Relaxed structures: GdCoPbSi2

Hydrostatic pressure was applied to GdCoPbSi2. The atoms and the lattice relaxed at each pressure.

GdCoPbSi2 (Aem2), spin-polarized, relaxed in HSE06:
{"group": "Aem2", "cell": {"a": 6.307, "b": 6.102, "c": 9.739}, "sites": [["Co", "4c", 0.2963, 0.25, 0.0905], ["Gd", "4c", 0.2834, 0.25, 0.755], ["Pb", "4a", 0, 0, 0.4979], ["Si", "4b", 0.5, 0, 0.4895], ["Si", "4c", 0.2652, 0.25, 0.3123]]}

GdCoPbSi2 (Aem2), at 2.5 GPa, spin-polarized, relaxed in PBEsol:
{"group": "Aem2", "cell": {"a": 6.219, "b": 6.048, "c": 9.618}, "sites": [["Co", "4c", 0.2957, 0.25, 0.0924], ["Gd", "4c", 0.2797, 0.25, 0.752], ["Pb", "4a", 0, 0, 0.4975], ["Si", "4b", 0.5, 0, 0.4875], ["Si", "4c", 0.2683, 0.25, 0.3158]]}

GdCoPbSi2 (Aem2), at 2.5 GPa, spin-polarized, relaxed in HSE06:
{"group": "Aem2", "cell": {"a": 6.238, "b": 6.06, "c": 9.672}, "sites": [["Co", "4c", 0.2955, 0.25, 0.0912], ["Gd", "4c", 0.2801, 0.25, 0.7541], ["Pb", "4a", 0, 0, 0.4977], ["Si", "4b", 0.5, 0, 0.489], ["Si", "4c", 0.2659, 0.25, 0.3132]]}

GdCoPbSi2 (Aem2), at 5 GPa, spin-polarized, relaxed in PBEsol:
{"group": "Aem2", "cell": {"a": 6.161, "b": 6.011, "c": 9.558}, "sites": [["Co", "4c", 0.2952, 0.25, 0.093], ["Gd", "4c", 0.2774, 0.25, 0.7514], ["Pb", "4a", 0, 0, 0.4974], ["Si", "4b", 0.5, 0, 0.4871], ["Si", "4c", 0.2686, 0.25, 0.3164]]}

GdCoPbSi2 (Aem2), at 5 GPa, spin-polarized, relaxed in HSE06:
{"group": "Aem2", "cell": {"a": 6.179, "b": 6.023, "c": 9.611}, "sites": [["Co", "4c", 0.2949, 0.25, 0.0918], ["Gd", "4c", 0.2776, 0.25, 0.7533], ["Pb", "4a", 0, 0, 0.4976], ["Si", "4b", 0.5, 0, 0.4885], ["Si", "4c", 0.2665, 0.25, 0.314]]}

GdCoPbSi2 (Aem2), at 7.5 GPa, spin-polarized, relaxed in PBEsol:
{"group": "Aem2", "cell": {"a": 6.112, "b": 5.976, "c": 9.501}, "sites": [["Co", "4c", 0.2948, 0.25, 0.0934], ["Gd", "4c", 0.2757, 0.25, 0.7508], ["Pb", "4a", 0, 0, 0.4973], ["Si", "4b", 0.5, 0, 0.4867], ["Si", "4c", 0.2689, 0.25, 0.317]]}

GdCoPbSi2 (Aem2), at 7.5 GPa, spin-polarized, relaxed in HSE06:
{"group": "Aem2", "cell": {"a": 6.126, "b": 5.989, "c": 9.555}, "sites": [["Co", "4c", 0.2945, 0.25, 0.0924], ["Gd", "4c", 0.2756, 0.25, 0.7526], ["Pb", "4a", 0, 0, 0.4975], ["Si", "4b", 0.5, 0, 0.4882], ["Si", "4c", 0.267, 0.25, 0.3146]]}

GdCoPbSi2 (Aem2), at 10 GPa, spin-polarized, relaxed in PBEsol:
{"group": "Aem2", "cell": {"a": 6.064, "b": 5.944, "c": 9.453}, "sites": [["Co", "4c", 0.2945, 0.25, 0.0939], ["Gd", "4c", 0.274, 0.25, 0.7504], ["Pb", "4a", 0, 0, 0.4971], ["Si", "4b", 0.5, 0, 0.4864], ["Si", "4c", 0.269, 0.25, 0.3174]]}

GdCoPbSi2 (Aem2), at 10 GPa, spin-polarized, relaxed in HSE06:
{"group": "Aem2", "cell": {"a": 6.08, "b": 5.959, "c": 9.503}, "sites": [["Co", "4c", 0.294, 0.25, 0.0928], ["Gd", "4c", 0.274, 0.25, 0.7519], ["Pb", "4a", 0, 0, 0.4973], ["Si", "4b", 0.5, 0, 0.488], ["Si", "4c", 0.2675, 0.25, 0.3152]]}
